Relaxed structures: Ca4Al6O13

In Ca4Al6O13, one Ca atom in 8 was replaced by Cu, Y or Sb. All runs used one cell of 46 atoms, in which the atoms and the lattice relaxed.

Ca4Al6O13 (I-43m), relaxed in r2SCAN+D3(BJ)-ATM:
{"group": "I-43m", "cell": {"a": 8.774}, "sites": [["Al", "12d", 0, 0.25, 0.5], ["Ca", "8c", 0.1535, 0.1535, 0.8465], ["O", "2a", 0, 0, 0], ["O", "24g", 0.0904, 0.3604, 0.3604]]}

Cu substituting for Ca in Ca4Al6O13 (I-43m), 1 in 8, spin-polarized, relaxed in r2SCAN:
{"group": "R3m", "cell": {"a": 12.402, "c": 14.979}, "sites": [["Al", "18c", 0.0002, 0.2504, 0.2509], ["Al", "18c", 0.0879, 0.4207, 0.4188], ["Ca", "3a", 0, 0, 0.3454], ["Ca", "9b", 0.1009, 0.2018, 0.5511], ["Ca", "9b", 0.102, 0.204, 0.0478], ["Cu", "3a", 0, 0, 0.8465], ["O", "3a", 0, 0, 0.4991], ["O", "3a", 0, 0, 0.9793], ["O", "9b", 0.0838, 0.1675, 0.7747], ["O", "9b", 0.0901, 0.1801, 0.2692], ["O", "9b", 0.1807, 0.3613, 0.4566], ["O", "9b", 0.1845, 0.3691, 0.9598], ["O", "18c", 0.0023, 0.2734, 0.6369], ["O", "18c", 0.0623, 0.3928, 0.8021]]}

Cu substituting for Ca in Ca4Al6O13 (I-43m), 1 in 8, spin-polarized, relaxed in PBEsol:
{"group": "R3m", "cell": {"a": 12.394, "c": 14.955}, "sites": [["Al", "18c", 0.0003, 0.2504, 0.2508], ["Al", "18c", 0.088, 0.4207, 0.4189], ["Ca", "3a", 0, 0, 0.3462], ["Ca", "9b", 0.1003, 0.2007, 0.551], ["Ca", "9b", 0.1018, 0.2036, 0.0476], ["Cu", "3a", 0, 0, 0.8487], ["O", "3a", 0, 0, 0.4991], ["O", "3a", 0, 0, 0.9798], ["O", "9b", 0.0833, 0.1665, 0.7758], ["O", "9b", 0.0894, 0.1787, 0.2702], ["O", "9b", 0.1796, 0.3592, 0.457], ["O", "9b", 0.1836, 0.3673, 0.96], ["O", "18c", 0.0022, 0.272, 0.6361], ["O", "18c", 0.0635, 0.3943, 0.8011]]}

Cu substituting for Ca in Ca4Al6O13 (I-43m), 1 in 8, spin-polarized, relaxed in r2SCAN+D3(BJ)-ATM:
{"group": "R3m", "cell": {"a": 12.374, "c": 14.939}, "sites": [["Al", "18c", 0.0002, 0.2503, 0.2509], ["Al", "18c", 0.0878, 0.4207, 0.4188], ["Ca", "3a", 0, 0, 0.3457], ["Ca", "9b", 0.1007, 0.2013, 0.551], ["Ca", "9b", 0.1017, 0.2033, 0.0478], ["Cu", "3a", 0, 0, 0.8467], ["O", "3a", 0, 0, 0.499], ["O", "3a", 0, 0, 0.9795], ["O", "9b", 0.0836, 0.1673, 0.775], ["O", "9b", 0.0899, 0.1798, 0.2694], ["O", "9b", 0.1805, 0.361, 0.4567], ["O", "9b", 0.1844, 0.3687, 0.9601], ["O", "18c", 0.0023, 0.2731, 0.6367], ["O", "18c", 0.0627, 0.3931, 0.8019]]}

Y substituting for Ca in Ca4Al6O13 (I-43m), 1 in 8, spin-polarized, relaxed in r2SCAN:
{"group": "R3m", "cell": {"a": 12.455, "c": 15.249}, "sites": [["Al", "18c", 0.0003, 0.2504, 0.2505], ["Al", "18c", 0.0825, 0.4156, 0.4167], ["Ca", "3a", 0, 0, 0.3463], ["Ca", "9b", 0.1021, 0.2042, 0.55], ["Ca", "9b", 0.1035, 0.207, 0.0508], ["O", "3a", 0, 0, 0.4997], ["O", "3a", 0, 0, 0.9863], ["O", "9b", 0.089, 0.1781, 0.7722], ["O", "9b", 0.0907, 0.1814, 0.271], ["O", "9b", 0.1833, 0.3666, 0.9564], ["O", "9b", 0.1857, 0.3714, 0.4584], ["O", "18c", 0.0027, 0.2762, 0.137], ["O", "18c", 0.0034, 0.276, 0.6371], ["Y", "3a", 0, 0, 0.8433]]}

Y substituting for Ca in Ca4Al6O13 (I-43m), 1 in 8, spin-polarized, relaxed in PBEsol:
{"group": "R3m", "cell": {"a": 12.443, "c": 15.224}, "sites": [["Al", "18c", 0.0003, 0.2503, 0.2504], ["Al", "18c", 0.0826, 0.4155, 0.4168], ["Ca", "3a", 0, 0, 0.3471], ["Ca", "9b", 0.1015, 0.2031, 0.55], ["Ca", "9b", 0.103, 0.2061, 0.0503], ["O", "3a", 0, 0, 0.4998], ["O", "3a", 0, 0, 0.9867], ["O", "9b", 0.0884, 0.1768, 0.7734], ["O", "9b", 0.09, 0.18, 0.2721], ["O", "9b", 0.1823, 0.3647, 0.9569], ["O", "9b", 0.1846, 0.3692, 0.459], ["O", "18c", 0.0028, 0.2746, 0.136], ["O", "18c", 0.0034, 0.2744, 0.6363], ["Y", "3a", 0, 0, 0.8441]]}

Y substituting for Ca in Ca4Al6O13 (I-43m), 1 in 8, spin-polarized, relaxed in r2SCAN+D3(BJ)-ATM:
{"group": "R3m", "cell": {"a": 12.425, "c": 15.214}, "sites": [["Al", "18c", 0.0003, 0.2504, 0.2505], ["Al", "18c", 0.0825, 0.4156, 0.4167], ["Ca", "3a", 0, 0, 0.3466], ["Ca", "9b", 0.1019, 0.2038, 0.5499], ["Ca", "9b", 0.1032, 0.2063, 0.0507], ["O", "3a", 0, 0, 0.4997], ["O", "3a", 0, 0, 0.9868], ["O", "9b", 0.0889, 0.1779, 0.7723], ["O", "9b", 0.0906, 0.1811, 0.2712], ["O", "9b", 0.1831, 0.3661, 0.9566], ["O", "9b", 0.1855, 0.371, 0.4585], ["O", "18c", 0.0027, 0.2759, 0.1368], ["O", "18c", 0.0034, 0.2757, 0.6369], ["Y", "3a", 0, 0, 0.8437]]}

Sb substituting for Ca in Ca4Al6O13 (I-43m), 1 in 8, spin-polarized, relaxed in r2SCAN:
{"group": "R3m", "cell": {"a": 12.432, "c": 15.272}, "sites": [["Al", "18c", 0.0834, 0.4155, 0.9168], ["Al", "18c", 0.086, 0.4181, 0.4153], ["Ca", "3a", 0, 0, 0.3435], ["Ca", "9b", 0.1021, 0.2042, 0.5506], ["Ca", "9b", 0.1038, 0.2076, 0.0557], ["O", "3a", 0, 0, 0.0146], ["O", "3a", 0, 0, 0.4976], ["O", "9b", 0.0854, 0.1707, 0.7643], ["O", "9b", 0.0904, 0.1807, 0.2665], ["O", "9b", 0.1809, 0.3618, 0.4534], ["O", "9b", 0.1842, 0.3685, 0.9597], ["O", "18c", 0.0031, 0.276, 0.636], ["O", "18c", 0.0591, 0.3894, 0.8038], ["Sb", "3a", 0, 0, 0.8625]]}

Sb substituting for Ca in Ca4Al6O13 (I-43m), 1 in 8, spin-polarized, relaxed in PBEsol:
{"group": "R3m", "cell": {"a": 12.424, "c": 15.252}, "sites": [["Al", "18c", 0.0835, 0.4158, 0.9167], ["Al", "18c", 0.0857, 0.4176, 0.4155], ["Ca", "3a", 0, 0, 0.3448], ["Ca", "9b", 0.1015, 0.2031, 0.5508], ["Ca", "9b", 0.1033, 0.2065, 0.0547], ["O", "3a", 0, 0, 0.0136], ["O", "3a", 0, 0, 0.4982], ["O", "9b", 0.0852, 0.1703, 0.7651], ["O", "9b", 0.0896, 0.1791, 0.2682], ["O", "9b", 0.1801, 0.3603, 0.4545], ["O", "9b", 0.1832, 0.3664, 0.9596], ["O", "18c", 0.0028, 0.2744, 0.6353], ["O", "18c", 0.0602, 0.3915, 0.8029], ["Sb", "3a", 0, 0, 0.8617]]}

Sb substituting for Ca in Ca4Al6O13 (I-43m), 1 in 8, spin-polarized, relaxed in r2SCAN+D3(BJ)-ATM:
{"group": "R3m", "cell": {"a": 12.399, "c": 15.237}, "sites": [["Al", "18c", 0.0834, 0.4154, 0.9169], ["Al", "18c", 0.0861, 0.4183, 0.4152], ["Ca", "3a", 0, 0, 0.3436], ["Ca", "9b", 0.1018, 0.2037, 0.5502], ["Ca", "9b", 0.1034, 0.2067, 0.056], ["O", "3a", 0, 0, 0.0159], ["O", "3a", 0, 0, 0.4974], ["O", "9b", 0.0847, 0.1694, 0.7642], ["O", "9b", 0.0903, 0.1806, 0.2666], ["O", "9b", 0.1807, 0.3615, 0.4534], ["O", "9b", 0.1841, 0.3682, 0.9602], ["O", "18c", 0.0033, 0.2757, 0.6358], ["O", "18c", 0.0596, 0.3894, 0.8037], ["Sb", "3a", 0, 0, 0.862]]}
